Relaxed structures: Sc2S3

In Sc2S3, every Sc atom was replaced by Ga or Y. Each began in the structure of Sc2S3, and the atoms and the lattice relaxed within its symmetry.

Sc2S3 (R-3c), relaxed in GAM (VASP):
{"group": "R-3c", "cell": {"a": 6.489, "c": 17.702}, "sites": [["S", "18e", 0, 0.3078, 0.25], ["Sc", "12c", 0, 0, 0.1531]]}

Sc2S3 (R-3c), relaxed in r2SCAN+D3(BJ)-ATM (our DFT code):
{"group": "R-3c", "cell": {"a": 6.428, "c": 17.555}, "sites": [["S", "18e", 0, 0.3093, 0.25], ["Sc", "12c", 0, 0, 0.1537]]}

Ga2S3 (R-3c), relaxed in GAM (VASP):
{"group": "R-3c", "cell": {"a": 6.244, "c": 17.069}, "sites": [["Ga", "12c", 0, 0, 0.1385], ["S", "18e", 0, 0.3004, 0.25]]}

Y2S3 (R-3c), relaxed in r2SCAN (our DFT code):
{"group": "R-3c", "cell": {"a": 6.895, "c": 18.512}, "sites": [["S", "18e", 0, 0.3011, 0.75], ["Y", "12c", 0, 0, 0.1495]]}

Y2S3 (R-3c), relaxed in PBEsol (our DFT code):
{"group": "R-3c", "cell": {"a": 6.834, "c": 18.259}, "sites": [["S", "18e", 0, 0.3001, 0.25], ["Y", "12c", 0, 0, 0.1492]]}

Y2S3 (R-3c), relaxed in GAM (VASP):
{"group": "R-3c", "cell": {"a": 6.907, "c": 18.63}, "sites": [["S", "18e", 0, 0.3016, 0.75], ["Y", "12c", 0, 0, 0.1493]]}

Y2S3 (R-3c), relaxed in r2SCAN+D3(BJ)-ATM (our DFT code):
{"group": "R-3c", "cell": {"a": 6.874, "c": 18.435}, "sites": [["S", "18e", 0, 0.3013, 0.25], ["Y", "12c", 0, 0, 0.1494]]}

Ga2S3 (R-3c), held on the lattice of Sc2S3, relaxed in r2SCAN (our DFT code) (doubtful):
{"group": "R-3c", "cell": {"a": 6.453, "c": 17.619}, "sites": [["Ga", "12c", 0, 0, 0.1446], ["S", "18e", 0, 0.301, 0.25]]}

Ga2S3 (R-3c), held on the lattice of Sc2S3, relaxed in PBEsol (our DFT code):
{"group": "R-3c", "cell": {"a": 6.389, "c": 17.45}, "sites": [["Ga", "12c", 0, 0, 0.1468], ["S", "18e", 0, 0.2991, 0.25]]}
